Crystal record: Hf3TiS2Se6 (P3m1)

The starting structure is that of HfSe2 (P-3m1), with 1/4 of the Hf replaced by Ti and 1/4 of the Se replaced by S in one ordered arrangement.

Method
r2SCAN+D3(BJ): meta-GGA DFT (VASP), gave the structure
HSE06+D3(BJ): hybrid DFT (VASP), at the r2SCAN+D3(BJ) geometry
rev-vdW-DF2: plane-wave DFT (VASP), relaxed for itself

Computing times, on virtual CPUs of a shared AMD EPYC server
Method | k-points | One run
r2SCAN+D3(BJ) (VASP) | 10×10×2 | not given
r2SCAN+D3(BJ) (GPAW) | 10×10×2 | 19 min on 8 CPUs
rev-vdW-DF2 (VASP) | 10×10×2 | not given
GLLB-SC (GPAW) | 10×10×2 | 5.2 min on 4 CPUs
r2SCAN0 (VASP) | 6×6×1 | not given
HSE06+D3(BJ) (VASP) | 10×10×2 | not given
One run is the wall time to compute the 12-atom cell from scratch, at fixed geometry with those k-points, plus any analysis of its bands, orbitals and charges, which differs between methods. HSE06+D3(BJ) (VASP) takes its exact exchange from every second k-point along each axis.

The formation energy's elemental references include the S8 molecule.

Structure
The crystal is trigonal, P3m1 (No. 156), with a = 3.670 Å, c = 24.274 Å. Its sites are S 1c (2/3, 1/3, 0.1888), 1c (2/3, 1/3, 0.6936); Ti 1a (0, 0, 0.7447); Se 1b (1/3, 2/3, 0.0632), 1c (2/3, 1/3, 0.4395), 1b (1/3, 2/3, 0.3121), 1b (1/3, 2/3, 0.5701), 1c (2/3, 1/3, 0.9325), 1b (1/3, 2/3, 0.8071); Hf 1a (0, 0, 0.9978), 1a (0, 0, 0.2459), 1a (0, 0, 0.5048).

Stability
At 0 K, the machine-learned potential MACE-MPA-0+D3(BJ) finds no imaginary vibration in a supercell of 48 atoms.

Properties
Method | Band gap (eV) | Formation energy (eV/atom) | Volume per atom (Å³) | Harmonic-mean hole mass (m_e)
r2SCAN+D3(BJ) | 0.30 | −1.556 | 23.59 | 0.28
HSE06+D3(BJ) | 0.81 | n/a | n/a | n/a
rev-vdW-DF2 | 0.05 | −1.369 | 23.33 | n/a

In r2SCAN+D3(BJ) the gap is direct; the valence edge is mainly Se p; the conduction edge is mainly Ti d. r2SCAN0 typically makes a semiconductor's gap 0.7 eV too wide. The hybrid r2SCAN0 in the program VASP disagrees on the band gap, giving 1.66 eV.